Relaxed structures: W3Ag

In W3Ag at 4.5 GPa, every Ag atom was replaced by Cu or Pt. Each began in the structure of W3Ag, and the atoms and the lattice relaxed at 4.5 GPa within its symmetry.

W3Ag (Cmmm), at 4.5 GPa, relaxed in r2SCAN (VASP):
{"group": "Cmmm", "cell": {"a": 3.18, "b": 4.396, "c": 9.127}, "sites": [["Ag", "2d", 0, 0, 0.5], ["W", "2a", 0, 0, 0], ["W", "4l", 0, 0.5, 0.2416]]}

W3Cu (Cmmm), at 4.5 GPa, relaxed in r2SCAN (VASP):
{"group": "Cmmm", "cell": {"a": 3.212, "b": 4.289, "c": 8.564}, "sites": [["Cu", "2d", 0, 0, 0.5], ["W", "2a", 0, 0, 0], ["W", "4l", 0, 0.5, 0.261]]}

W3Cu (Cmmm), at 4.5 GPa, relaxed in PBEsol (GPAW):
{"group": "Cmmm", "cell": {"a": 3.198, "b": 4.266, "c": 8.526}, "sites": [["Cu", "2d", 0, 0, 0.5], ["W", "2a", 0, 0, 0], ["W", "4l", 0, 0.5, 0.2605]]}

W3Pt (Cmmm), at 4.5 GPa, relaxed in r2SCAN (VASP):
{"group": "Cmmm", "cell": {"a": 3.312, "b": 4.286, "c": 8.749}, "sites": [["Pt", "2d", 0, 0, 0.5], ["W", "2a", 0, 0, 0], ["W", "4l", 0, 0.5, 0.2537]]}

W3Pt (Cmmm), at 4.5 GPa, relaxed in PBEsol (GPAW):
{"group": "Cmmm", "cell": {"a": 3.308, "b": 4.251, "c": 8.692}, "sites": [["Pt", "2d", 0, 0, 0.5], ["W", "2a", 0, 0, 0], ["W", "4l", 0, 0.5, 0.2538]]}
